La2ZnZr3O10 (I-4m2)

La2ZnZr3O10 was built from La2ZnTi3O10 (I-4m2) by replacing Ti by Zr.

Method
We optimised the atoms and lattice with plane-wave PBE in VASP, keeping the symmetry. For comparison we relaxed it with the machine-learned potential MACE-MPA-0.

Computing times, on virtual CPUs of a shared server
Method | k-points | One run
PBE (VASP) | 8×8×8 | 3.2 min on 8 CPUs
TPSS (VASP) | 8×8×8 | 7.4 min on 16 CPUs
MACE-MPA-0 | n/a | under 1 s on 1 CPU
One run is the wall time to compute the 16-atom cell from scratch, at fixed geometry with those k-points, plus any analysis of its bands, orbitals and charges, which differs between methods.

A machine-learned potential finds that this structure, once disturbed, distorts and gains at least 43 meV per atom.

Properties
Method | Band gap (eV) | Formation energy (eV/atom) | Volume per atom (Å³) | Harmonic-mean electron mass (m_e)
PBE | 2.66 | −3.100 | 14.48 | 0.617
MACE-MPA-0 | n/a | n/a | 14.71 | n/a

In PBE the gap is indirect; the valence edge is mainly O p.

Stability
At 0 K, MACE-MPA-0 finds it unstable, with imaginary vibration at the zone centre (down to 118i cm⁻¹).

Structure
data_La2ZnZr3O10
_symmetry_space_group_name_H-M 'I-4m2'
_symmetry_Int_Tables_number 119
_cell_length_a 4.006
_cell_length_b 4.006
_cell_length_c 28.877
_cell_angle_alpha 90
_cell_angle_beta 90
_cell_angle_gamma 90
loop_
_atom_site_label
_atom_site_fract_x
_atom_site_fract_y
_atom_site_fract_z
O1 0 0.5 0.0117
O2 0 0.5 0.1395
O3 0.5 0 0.1358
O4 0 0 0.2251
O5 0 0 0.0735
Zr1 0 0 0.1568
Zr2 0 0 0
Zn1 0 0.5 0.25
La1 0 0 0.4176

Zr has 6 O at 1.97 to 2.41 Å; Zn has 4 O at 2.13 Å.